Relaxed structures: Ba2HfS4

In Ba2HfS4, one S atom in 16 (site 1 of 3) was replaced by P, Cl or As. All runs used one cell of 28 atoms, in which the atoms and the lattice relaxed.

Ba2HfS4 (P21/m), relaxed in r2SCAN:
{"group": "P2_1/m", "cell": {"a": 7.234, "b": 7.035, "c": 8.883, "beta": 108.89}, "sites": [["Ba", "2e", 0.2079, 0.25, 0.0476], ["Ba", "2e", 0.2771, 0.25, 0.5681], ["Hf", "2e", 0.2324, 0.75, 0.7989], ["S", "2e", 0.4086, 0.75, 0.0751], ["S", "2e", 0.4326, 0.75, 0.633], ["S", "4f", 0.0081, 0.0055, 0.7367]]}

Ba2HfS4 (P21/m), relaxed in r2SCAN+D3(BJ)-ATM:
{"group": "P2_1/m", "cell": {"a": 7.179, "b": 6.967, "c": 8.86, "beta": 109.01}, "sites": [["Ba", "2e", 0.2084, 0.25, 0.0479], ["Ba", "2e", 0.2792, 0.25, 0.5688], ["Hf", "2e", 0.2298, 0.75, 0.7979], ["S", "2e", 0.4057, 0.75, 0.0753], ["S", "2e", 0.4307, 0.75, 0.6316], ["S", "4f", 0.004, 0.0073, 0.7352]]}

Ba2HfS4 (P21/m), relaxed in HISS:
{"group": "P2_1/m", "cell": {"a": 7.258, "b": 7.049, "c": 8.819, "beta": 108.8}, "sites": [["Ba", "2e", 0.2069, 0.25, 0.0485], ["Ba", "2e", 0.2739, 0.25, 0.5666], ["Hf", "2e", 0.2372, 0.75, 0.8006], ["S", "2e", 0.4157, 0.75, 0.0765], ["S", "2e", 0.4354, 0.75, 0.6334], ["S", "4f", 0.0129, 0.0039, 0.7389]]}

P substituting for S (site 1 of 3) in Ba2HfS4 (P21/m), 1 in 16, spin-polarized, relaxed in r2SCAN:
28
Lattice="-4.3855 0 -8.3749 7.2662 7.0387 -0.0343 7.2662 -7.0387 -0.0343" pbc="T T T"
Ba 4.271 -1.76 -7.994
Ba 4.271 5.279 -8.019
S 5.636 1.733 -7.802
S -1.63 1.786 -7.768
Hf 7.959 -1.76 -6.76
Hf 0.613 -1.76 -6.724
S 2.061 -3.557 -6.21
S 2.061 0.037 -6.21
S 9.39 0.046 -6.244
S 2.124 3.473 -6.21
S 5.965 5.279 -5.348
P 6.014 -1.76 -5.197
Ba 6.87 1.745 -4.819
Ba -0.396 1.774 -4.785
Ba 10.55 -1.76 -3.68
Ba 3.167 -1.76 -3.624
S 4.175 -5.323 -3.104
S 4.175 1.804 -3.104
S 8.067 -3.456 -2.245
S 8.067 -0.063 -2.245
S 0.8 -0.019 -2.208
S 8.067 3.539 -2.242
Hf 9.519 1.737 -1.741
Hf 2.252 1.783 -1.707
S 4.493 -1.76 -0.665
S 11.756 -1.76 -0.675
Ba 5.881 -5.275 -0.44
Ba 5.881 1.756 -0.44

P substituting for S (site 1 of 3) in Ba2HfS4 (P21/m), 1 in 16, spin-polarized, relaxed in PBEsol:
28
Lattice="-4.2807 0 -8.2636 7.1388 6.8541 -0.058 7.1388 -6.8541 -0.058" pbc="T T T"
Ba 4.24 -1.714 -7.898
Ba 4.224 5.141 -7.935
S 5.548 1.668 -7.714
S -1.591 1.759 -7.655
Hf 7.854 -1.714 -6.705
Hf 0.64 -1.714 -6.64
S 9.287 0.079 -6.193
S 2.088 -3.496 -6.127
S 2.088 0.069 -6.127
S 2.149 3.348 -6.135
S 5.88 5.141 -5.282
P 5.96 -1.714 -5.107
Ba 6.765 1.7 -4.787
Ba -0.373 1.727 -4.729
Ba 10.37 -1.714 -3.678
Ba 3.137 -1.714 -3.59
S 4.103 -5.176 -3.11
S 4.103 1.749 -3.11
S 7.884 -3.329 -2.265
S 7.884 -0.098 -2.265
S 7.892 3.478 -2.257
S 0.753 -0.05 -2.199
Hf 9.339 1.686 -1.76
Hf 2.2 1.741 -1.702
S 4.423 -1.714 -0.686
S 11.563 -1.714 -0.732
Ba 5.774 -5.135 -0.463
Ba 5.774 1.708 -0.463

P substituting for S (site 1 of 3) in Ba2HfS4 (P21/m), 1 in 16, spin-polarized, relaxed in r2SCAN+D3(BJ)-ATM:
28
Lattice="-4.3346 0 -8.3395 7.2095 6.9705 -0.0487 7.2095 -6.9705 -0.0487" pbc="T T T"
Ba 4.261 -1.743 -7.974
Ba 4.257 5.228 -7.999
S 5.584 1.716 -7.786
S -1.625 1.769 -7.738
Hf 0.639 -1.743 -6.695
Hf 7.924 -1.743 -6.748
S 2.084 -3.535 -6.182
S 2.084 0.049 -6.182
S 9.352 0.059 -6.231
S 2.143 3.427 -6.183
S 5.94 5.228 -5.33
P 5.988 -1.743 -5.18
Ba 6.814 1.733 -4.822
Ba -0.396 1.752 -4.773
Ba 10.486 -1.743 -3.686
Ba 3.165 -1.743 -3.612
S 4.138 -5.264 -3.114
S 4.138 1.779 -3.114
S 7.982 -3.411 -2.268
S 7.982 -0.074 -2.268
S 7.981 3.518 -2.262
S 0.772 -0.033 -2.213
Hf 9.431 1.721 -1.763
Hf 2.221 1.764 -1.714
S 4.483 -1.743 -0.673
S 11.688 -1.743 -0.703
Ba 5.833 -5.223 -0.452
Ba 5.833 1.737 -0.452

P substituting for S (site 1 of 3) in Ba2HfS4 (P21/m), 1 in 16, spin-polarized, relaxed in HSE06:
28
Lattice="-4.4315 0 -8.3565 7.302 7.0763 -0.0131 7.302 -7.0763 -0.0131" pbc="T T T"
Ba 4.256 -1.769 -7.956
Ba 4.261 5.307 -7.977
S 5.684 1.735 -7.742
S -1.618 1.803 -7.729
Hf 0.565 -1.769 -6.713
Hf 7.951 -1.769 -6.725
S 2.024 -3.566 -6.198
S 2.024 0.028 -6.198
S 9.392 0.036 -6.212
S 2.09 3.502 -6.199
S 5.953 5.307 -5.319
P 6 -1.769 -5.161
Ba 6.912 1.744 -4.773
Ba -0.39 1.794 -4.76
Ba 3.142 -1.769 -3.613
Ba 10.573 -1.769 -3.645
S 4.212 -5.362 -3.073
S 4.212 1.824 -3.073
S 8.128 -3.482 -2.196
S 8.128 -0.056 -2.196
S 0.828 -0.007 -2.18
S 8.13 3.545 -2.193
Hf 9.592 1.742 -1.691
Hf 2.29 1.796 -1.678
S 4.471 -1.769 -0.664
S 11.767 -1.769 -0.647
Ba 5.917 -5.304 -0.423
Ba 5.917 1.765 -0.423

P substituting for S (site 1 of 3) in Ba2HfS4 (P21/m), 1 in 16, spin-polarized, relaxed in HISS:
28
Lattice="-4.4235 0 -8.3327 7.2927 7.0522 -0.015 7.2927 -7.0522 -0.015" pbc="T T T"
Ba 4.256 5.289 -7.95
Ba 4.254 -1.763 -7.928
S 5.684 1.735 -7.725
S -1.609 1.791 -7.71
Hf 0.567 -1.763 -6.698
Hf 7.942 -1.763 -6.703
S 2.022 -3.552 -6.185
S 2.022 0.026 -6.185
S 9.381 0.035 -6.196
S 2.088 3.491 -6.181
S 5.956 5.289 -5.304
P 5.994 -1.763 -5.146
Ba 6.9 1.745 -4.759
Ba -0.393 1.781 -4.744
Ba 3.141 -1.763 -3.607
Ba 10.569 -1.763 -3.636
S 4.202 -5.35 -3.07
S 4.202 1.824 -3.07
S 8.119 -3.473 -2.19
S 8.119 -0.053 -2.19
S 0.829 -0.006 -2.175
S 8.122 3.532 -2.19
Hf 9.581 1.736 -1.691
Hf 2.288 1.79 -1.676
S 4.46 -1.763 -0.665
S 11.749 -1.763 -0.643
Ba 5.912 -5.289 -0.43
Ba 5.912 1.763 -0.43

Cl substituting for S (site 1 of 3) in Ba2HfS4 (P21/m), 1 in 16, relaxed in r2SCAN:
28
Lattice="-4.4565 0 -8.3083 7.2909 7.0477 0.0149 7.2909 -7.0477 0.0149" pbc="T T T"
Ba 4.289 -1.762 -7.925
Ba 4.259 5.286 -7.825
S 5.626 1.607 -7.618
S -1.665 1.916 -7.633
Hf 0.614 -1.762 -6.685
Hf 7.873 -1.762 -6.632
S 2.068 -3.55 -6.162
S 2.068 0.027 -6.162
S 9.284 0.029 -6.106
S 1.993 3.495 -6.121
Cl 5.898 -1.762 -5.156
S 6.018 5.286 -5.199
Ba -0.372 1.582 -4.683
Ba 6.919 1.942 -4.668
Ba 3.113 -1.762 -3.555
Ba 10.55 -1.762 -3.563
S 4.158 -5.312 -3.083
S 4.158 1.788 -3.083
S 8.063 -3.497 -2.205
S 8.063 -0.027 -2.205
S 0.825 -0.034 -2.105
S 8.115 3.558 -2.09
Hf 9.548 1.721 -1.63
Hf 2.257 1.802 -1.645
S 4.462 -1.762 -0.67
S 11.835 -1.762 -0.631
Ba 5.868 -5.303 -0.427
Ba 5.868 1.779 -0.427

Cl substituting for S (site 1 of 3) in Ba2HfS4 (P21/m), 1 in 16, relaxed in PBEsol:
28
Lattice="-4.3862 0 -8.1993 7.1877 6.862 0.0084 7.1877 -6.862 0.0084" pbc="T T T"
Ba 4.244 -1.716 -7.816
Ba 4.211 5.147 -7.713
S 5.553 1.541 -7.503
S -1.635 1.89 -7.511
Hf 0.622 -1.716 -6.603
Hf 7.765 -1.716 -6.55
S 2.078 -3.489 -6.08
S 2.078 0.058 -6.08
S 9.191 0.055 -6.027
S 2.004 3.376 -6.035
Cl 5.818 -1.716 -5.07
S 5.946 5.147 -5.11
Ba -0.358 1.548 -4.62
Ba 6.83 1.883 -4.611
Ba 3.067 -1.716 -3.519
Ba 10.404 -1.716 -3.533
S 4.096 -5.171 -3.078
S 4.096 1.74 -3.078
S 7.918 -3.374 -2.196
S 7.918 -0.057 -2.196
S 0.78 -0.063 -2.084
S 7.968 3.494 -2.075
Hf 9.405 1.675 -1.616
Hf 2.217 1.756 -1.625
S 4.395 -1.716 -0.688
S 11.689 -1.716 -0.656
Ba 5.775 -5.168 -0.441
Ba 5.775 1.737 -0.441

Cl substituting for S (site 1 of 3) in Ba2HfS4 (P21/m), 1 in 16, relaxed in r2SCAN+D3(BJ)-ATM:
28
Lattice="-4.4165 0 -8.2742 7.2425 6.9723 0.0058 7.2425 -6.9723 0.0058" pbc="T T T"
Ba 4.28 -1.743 -7.89
Ba 4.244 5.229 -7.799
S 5.582 1.597 -7.595
S -1.661 1.889 -7.601
Hf 0.631 -1.743 -6.656
Hf 7.836 -1.743 -6.617
S 2.085 -3.526 -6.133
S 2.085 0.039 -6.133
S 9.249 0.043 -6.089
S 2.006 3.443 -6.095
S 5.992 5.229 -5.175
Cl 5.881 -1.743 -5.124
Ba -0.374 1.575 -4.669
Ba 6.868 1.911 -4.664
Ba 10.493 -1.743 -3.565
Ba 3.113 -1.743 -3.546
S 4.123 -5.237 -3.094
S 4.123 1.751 -3.094
S 7.994 -3.444 -2.216
S 7.994 -0.042 -2.216
S 0.796 -0.046 -2.107
S 8.039 3.533 -2.102
Hf 9.473 1.706 -1.643
Hf 2.23 1.78 -1.649
S 4.45 -1.743 -0.676
S 11.78 -1.743 -0.653
Ba 5.824 -5.239 -0.438
Ba 5.824 1.753 -0.438

Cl substituting for S (site 1 of 3) in Ba2HfS4 (P21/m), 1 in 16, relaxed in HSE06:
28
Lattice="-4.4899 0 -8.2905 7.3207 7.087 0.0282 7.3207 -7.087 0.0282" pbc="T T T"
Ba 4.299 -1.772 -7.906
Ba 4.247 5.315 -7.79
S 5.671 1.606 -7.575
S -1.65 1.937 -7.603
Hf 0.577 -1.772 -6.687
Hf 7.889 -1.772 -6.597
S 2.034 -3.563 -6.159
S 2.034 0.019 -6.159
S 9.305 0.022 -6.075
S 1.984 3.522 -6.103
Cl 5.885 -1.772 -5.153
S 6.015 5.315 -5.187
Ba -0.363 1.58 -4.658
Ba 6.958 1.964 -4.63
Ba 3.088 -1.772 -3.553
Ba 10.572 -1.772 -3.526
S 4.193 -5.368 -3.051
S 4.193 1.824 -3.051
S 8.096 -3.533 -2.17
S 8.096 -0.01 -2.17
S 0.855 -0.027 -2.088
S 8.175 3.57 -2.06
Hf 9.607 1.724 -1.596
Hf 2.286 1.82 -1.624
S 4.428 -1.772 -0.677
S 11.844 -1.772 -0.608
Ba 5.901 -5.354 -0.411
Ba 5.901 1.811 -0.411

As substituting for S (site 1 of 3) in Ba2HfS4 (P21/m), 1 in 16, spin-polarized, relaxed in r2SCAN:
28
Lattice="-4.3911 0 -8.3755 7.2851 7.0496 -0.0395 7.2851 -7.0496 -0.0395" pbc="T T T"
Ba 4.289 -1.762 -8.008
Ba 4.294 5.287 -8.026
S 5.667 1.725 -7.81
S -1.618 1.8 -7.771
Hf 8.009 -1.762 -6.783
Hf 0.616 -1.762 -6.739
S 9.435 0.046 -6.271
S 2.064 -3.56 -6.223
S 2.064 0.035 -6.223
S 2.15 3.479 -6.231
S 5.993 5.287 -5.357
As 6.038 -1.762 -5.119
Ba -0.392 1.764 -4.786
Ba 6.893 1.761 -4.825
Ba 10.581 -1.762 -3.694
Ba 3.12 -1.762 -3.619
S 4.18 -5.351 -3.109
S 4.18 1.826 -3.109
S 8.091 -3.46 -2.25
S 8.091 -0.065 -2.25
S 0.803 -0.01 -2.2
S 8.088 3.535 -2.24
Hf 9.547 1.731 -1.746
Hf 2.262 1.794 -1.707
S 4.494 -1.762 -0.677
S 11.782 -1.762 -0.689
Ba 5.895 -5.282 -0.452
Ba 5.895 1.757 -0.452

As substituting for S (site 1 of 3) in Ba2HfS4 (P21/m), 1 in 16, spin-polarized, relaxed in PBEsol:
28
Lattice="-4.287 0 -8.2616 7.1576 6.8657 -0.0626 7.1576 -6.8657 -0.0626" pbc="T T T"
Ba 4.257 -1.716 -7.91
Ba 4.245 5.149 -7.938
S 5.579 1.657 -7.718
S -1.579 1.775 -7.656
Hf 0.643 -1.716 -6.654
Hf 7.901 -1.716 -6.723
S 9.33 0.078 -6.217
S 2.172 3.354 -6.154
S 2.092 -3.499 -6.14
S 2.092 0.066 -6.14
S 5.909 5.149 -5.289
As 5.992 -1.716 -5.01
Ba 6.79 1.721 -4.791
Ba -0.368 1.712 -4.728
Ba 10.399 -1.716 -3.691
Ba 3.087 -1.716 -3.585
S 4.107 -5.2 -3.116
S 4.107 1.768 -3.116
S 7.907 -3.334 -2.271
S 7.907 -0.099 -2.271
S 7.912 3.475 -2.252
S 0.755 -0.042 -2.189
Hf 9.367 1.681 -1.764
Hf 2.209 1.752 -1.702
S 4.423 -1.716 -0.7
S 11.585 -1.716 -0.743
Ba 5.786 -5.144 -0.475
Ba 5.786 1.711 -0.475

As substituting for S (site 1 of 3) in Ba2HfS4 (P21/m), 1 in 16, spin-polarized, relaxed in r2SCAN+D3(BJ)-ATM:
28
Lattice="-4.342 0 -8.3398 7.229 6.9807 -0.0526 7.229 -6.9807 -0.0526" pbc="T T T"
Ba 4.278 -1.745 -7.985
Ba 4.279 5.236 -8.004
S 5.615 1.711 -7.792
S -1.614 1.779 -7.739
Hf 7.972 -1.745 -6.769
Hf 0.641 -1.745 -6.709
S 9.396 0.058 -6.255
S 2.087 -3.537 -6.194
S 2.087 0.047 -6.194
S 2.167 3.432 -6.203
S 5.968 5.236 -5.337
As 6.011 -1.745 -5.101
Ba -0.392 1.74 -4.772
Ba 6.837 1.75 -4.825
Ba 10.516 -1.745 -3.698
Ba 3.117 -1.745 -3.607
S 4.142 -5.287 -3.119
S 4.142 1.796 -3.119
S 8.008 -3.415 -2.27
S 8.008 -0.075 -2.27
S 8.002 3.515 -2.257
S 0.773 -0.025 -2.204
Hf 9.459 1.717 -1.766
Hf 2.23 1.773 -1.713
S 4.485 -1.745 -0.685
S 11.716 -1.745 -0.715
Ba 5.846 -5.228 -0.463
Ba 5.846 1.738 -0.463

As substituting for S (site 1 of 3) in Ba2HfS4 (P21/m), 1 in 16, spin-polarized, relaxed in HSE06:
28
Lattice="-4.4376 0 -8.3576 7.3218 7.0861 -0.0181 7.3218 -7.0861 -0.0181" pbc="T T T"
Ba 4.278 -1.772 -7.969
Ba 4.284 5.315 -7.984
S 5.716 1.725 -7.752
S -1.605 1.818 -7.733
Hf 0.567 -1.772 -6.732
Hf 8.005 -1.772 -6.744
S 2.026 -3.568 -6.215
S 2.026 0.025 -6.215
S 9.442 0.036 -6.237
S 2.12 3.507 -6.219
S 5.983 5.315 -5.33
As 6.031 -1.772 -5.071
Ba -0.387 1.784 -4.762
Ba 6.935 1.759 -4.78
Ba 10.609 -1.772 -3.655
Ba 3.089 -1.772 -3.612
S 4.217 -5.399 -3.079
S 4.217 1.856 -3.079
S 8.151 -3.485 -2.2
S 8.151 -0.058 -2.2
S 0.831 0.004 -2.174
S 8.153 3.54 -2.193
Hf 9.621 1.734 -1.697
Hf 2.299 1.809 -1.679
S 4.465 -1.772 -0.679
S 11.797 -1.772 -0.655
Ba 5.93 -5.315 -0.436
Ba 5.93 1.772 -0.436

As substituting for S (site 1 of 3) in Ba2HfS4 (P21/m), 1 in 16, spin-polarized, relaxed in HISS:
28
Lattice="-4.4289 0 -8.3331 7.312 7.0638 -0.0205 7.312 -7.0638 -0.0205" pbc="T T T"
Ba 4.278 5.298 -7.959
Ba 4.272 -1.766 -7.942
S 5.715 1.728 -7.733
S -1.597 1.804 -7.713
Hf 0.568 -1.766 -6.715
Hf 7.995 -1.766 -6.724
S 2.024 -3.555 -6.2
S 2.024 0.023 -6.2
S 9.428 0.034 -6.222
S 2.116 3.497 -6.202
S 5.984 5.298 -5.315
As 6.021 -1.766 -5.063
Ba 6.923 1.761 -4.766
Ba -0.389 1.771 -4.745
Ba 3.091 -1.766 -3.605
Ba 10.603 -1.766 -3.648
S 4.208 -5.385 -3.074
S 4.208 1.853 -3.074
S 8.143 -3.477 -2.195
S 8.143 -0.054 -2.195
S 0.833 0.004 -2.169
S 8.145 3.528 -2.19
Hf 9.61 1.73 -1.697
Hf 2.298 1.802 -1.676
S 4.458 -1.766 -0.679
S 11.777 -1.766 -0.654
Ba 5.927 -5.298 -0.441
Ba 5.927 1.766 -0.441
